Crystal record: TaNbN (P4/nmm)

The starting structure is that of TaMoN (P4/nmm), with Mo replaced by Nb.

Structure relaxed by PBEsol in the program VASP. Relaxed separately: the machine-learned potential SevenNet-0.

Computing times, on virtual CPUs of a shared server
Method | k-points | One run
PBEsol (VASP) | 12×12×5 | 2.1 min on 1 CPU
SCAN (VASP) | 12×12×5 | 4.3 min on 2 CPUs
SevenNet-0 | n/a | under 1 s on 1 CPU
One run is the wall time to compute the 6-atom cell from scratch, at fixed geometry with those k-points, plus any analysis of its bands, orbitals and charges, which differs between methods.

The density of states is a broadened average over interpolated bands, and can be 20% or more from the value at the Fermi level itself.

The crystal is tetragonal (P4/nmm). Its primitive cell in fractional coordinates:
a, b, c = 3.122, 3.122, 7.911 Å; α, β, γ = 90°, 90°, 90°
N 0 0.5 0.3794
N 0.5 0 0.6206
Nb 0.5 0 0.8994
Nb 0 0.5 0.1006
Ta 0 0.5 0.6576
Ta 0.5 0 0.3424

Property | PBEsol | SevenNet-0
Formation energy (eV/atom) | −0.841 | −0.736
Volume per atom (Å³) | 12.85 | 13.40
Bulk modulus (GPa) | 276 | 168
Density of states at E_F (states/eV per atom) | 0.54 | n/a
Shear modulus (GPa) | 123 | 47

It has no band gap in PBEsol, and the states at the Fermi level are mainly Nb d and Ta d.

At 0 K, SevenNet-0 finds no imaginary vibration in a supercell of 24 atoms.